Relaxed structures: Sn2Si5CGe6

One point defect at a time was put into Sn2Si5CGe6: Si vacancy (site 5 of 5); Si-on-Sn antisite (site 2 of 2); Si interstitial. The perfect cell has 28 atoms. Its lattice was held, and the atoms relaxed.

Sn2Si5CGe6 (P1), relaxed in PBEsol:
28
Lattice="-0.0001 -7.7695 0.0012 -8.5596 -1.9425 0.0328 -4.9217 1.9438 -8.7854" pbc="T T T"
Si -5.052 -5.828 -8.382
Si -5.052 -1.944 -8.383
Ge -8.592 -3.885 -7.849
Ge -8.592 0 -7.85
Sn -10.259 -5.828 -7.442
Sn -10.259 -1.943 -7.442
C -5.75 -5.824 -6.59
C -5.75 -1.939 -6.59
Si -6.632 -3.887 -6.438
Si -6.632 -0.002 -6.439
Ge -3.043 -3.883 -5.26
Ge -3.043 0.002 -5.261
Si -4.426 -5.824 -5.199
Si -4.426 -1.939 -5.199
Ge -7.817 -7.769 -4.345
Ge -7.817 -3.884 -4.346
Sn -9.433 -5.825 -3.775
Sn -9.433 -1.94 -3.776
Ge -5.094 -5.824 -2.835
Ge -5.094 -1.939 -2.835
Si -6.443 -7.766 -2.419
Si -6.443 -3.881 -2.42
Si -3.171 -5.827 -1.37
Ge -1.769 -3.886 -1.368
Si -3.171 -1.942 -1.371
Ge -1.769 -0.001 -1.369
Ge -7.419 -7.772 -0.219
Ge -7.419 -3.888 -0.22

A neutral Si vacancy (site 5 of 5) in Sn2Si5CGe6 (P1), 28-atom cell, relaxed in PBEsol:
27
Lattice="-0.0001 -7.7695 0.0012 -8.5596 -1.9425 0.0328 -4.9217 1.9438 -8.7854" pbc="T T T"
Si -5.102 -2.047 -8.484
Si -5.209 -5.826 -8.41
Ge -8.655 -3.847 -7.914
Ge -8.501 0.003 -7.823
Sn -10.339 -5.871 -7.638
Sn -10.331 -1.878 -7.442
C -5.55 -2.433 -6.722
C -5.862 -5.656 -6.584
Si -6.694 -3.893 -6.447
Si -6.967 -7.144 -5.927
Ge -11.471 -5.835 -5.268
Si -4.446 -5.741 -5.257
Si -4.442 -2.014 -5.295
Ge -3.129 0.015 -5.239
Ge -7.98 -3.829 -4.384
Sn -9.094 -6.299 -4.035
Sn -9.378 -1.621 -3.85
Ge -5.174 -1.976 -2.951
Ge -5.207 -5.787 -2.927
Ge -6.696 -7.774 -2.824
Si -6.567 -3.865 -2.466
Ge -1.77 -3.935 -1.622
Si -3.265 -5.828 -1.452
Si -3.2 -1.977 -1.453
Ge -1.862 0 -1.465
Ge -7.508 -7.856 -0.443
Ge -7.519 -3.897 -0.219

A neutral Si-on-Sn antisite (site 2 of 2) in Sn2Si5CGe6 (P1), 28-atom cell, relaxed in PBEsol:
28
Lattice="-0.0001 -7.7695 0.0012 -8.5596 -1.9425 0.0328 -4.9217 1.9438 -8.7854" pbc="T T T"
Si -5.04 -5.915 -8.368
Si -4.997 -1.886 -8.401
Ge -8.757 -3.7 -7.822
Ge -8.739 -0.107 -7.8
Si -10.277 -1.905 -7.49
Sn -10.226 -5.8 -7.429
C -5.693 -6.218 -6.623
C -5.761 -1.818 -6.605
Si -6.74 -3.538 -6.463
Si -6.714 -0.058 -6.437
Ge -11.445 -1.959 -5.405
Si -4.423 -5.96 -5.25
Ge -3.132 -3.926 -5.314
Si -4.388 -1.887 -5.236
Ge -7.82 -7.773 -4.289
Ge -7.788 -3.854 -4.318
Sn -9.492 -5.801 -3.828
Sn -9.473 -1.936 -3.714
Ge -5.018 -5.892 -2.854
Ge -5.064 -1.912 -2.862
Si -6.454 -7.769 -2.357
Si -6.338 -3.919 -2.447
Ge -1.737 -3.846 -1.381
Si -3.144 -5.791 -1.311
Si -3.206 -1.959 -1.314
Ge -1.812 -0.02 -1.296
Ge -7.24 -3.87 -0.202
Ge -7.439 -7.795 -0.142

A neutral Si interstitial in Sn2Si5CGe6 (P1), 28-atom cell, relaxed in PBEsol:
29
Lattice="-0.0001 -7.7695 0.0012 -8.5596 -1.9425 0.0328 -4.9217 1.9438 -8.7854" pbc="T T T"
Si -5.065 -2.096 -8.438
Ge -8.681 -0.235 -7.93
Ge -8.613 -4.002 -7.609
Sn -10.365 -2.118 -7.556
Sn -10.204 -6.012 -7.404
Si -5.521 -6.432 -6.907
C -5.732 -2.079 -6.612
Si -6.811 -0.513 -6.477
Si -6.743 -3.629 -6.181
C -5.797 -5.083 -5.794
Ge -3.376 0.259 -5.561
Si -4.39 -1.878 -5.221
Ge -11.384 -5.629 -5.145
Si -4.35 -5.421 -4.785
Ge -7.814 -7.716 -4.369
Ge -7.963 -3.446 -4.184
Sn -9.773 -1.62 -3.939
Sn -9.22 -5.632 -3.758
Ge -5.022 -2.004 -2.846
Ge -5.001 -5.887 -2.605
Si -6.365 -7.823 -2.491
Si -6.367 -3.941 -2.515
Ge -1.922 0.011 -1.533
Ge -1.744 -3.969 -1.425
Si -3.119 -2.02 -1.4
Si -3.198 -5.819 -1.102
Ge -7.398 -4.129 -0.437
Ge -7.291 -7.821 -0.297
Si -8.52 -2.074 -0.211
